Relaxed structures: CdCN2

Superlattices of CdCN2 and ZnCN2 were built with (0001) interfaces. Each has n planes of Cd and then n of Zn, and n was varied. Each stands free: its atoms and lattice relaxed, so the two kinds of layer share one in-plane lattice. The two pure crystals are given unstrained, in the same structure.

CdCN2 (R-3m), relaxed in vdW-DF3-opt1 (Quantum ESPRESSO):
{"group": "R-3m", "cell": {"a": 3.52, "c": 14.569}, "sites": [["C", "3b", 0, 0, 0.5], ["Cd", "3a", 0, 0, 0], ["N", "6c", 0, 0, 0.4151]]}

ZnCN2 (R-3m), relaxed in vdW-DF3-opt1 (Quantum ESPRESSO):
{"group": "R-3m", "cell": {"a": 3.22, "c": 14.014}, "sites": [["C", "3b", 0, 0, 0.5], ["N", "6c", 0, 0, 0.4119], ["Zn", "3a", 0, 0, 0]]}
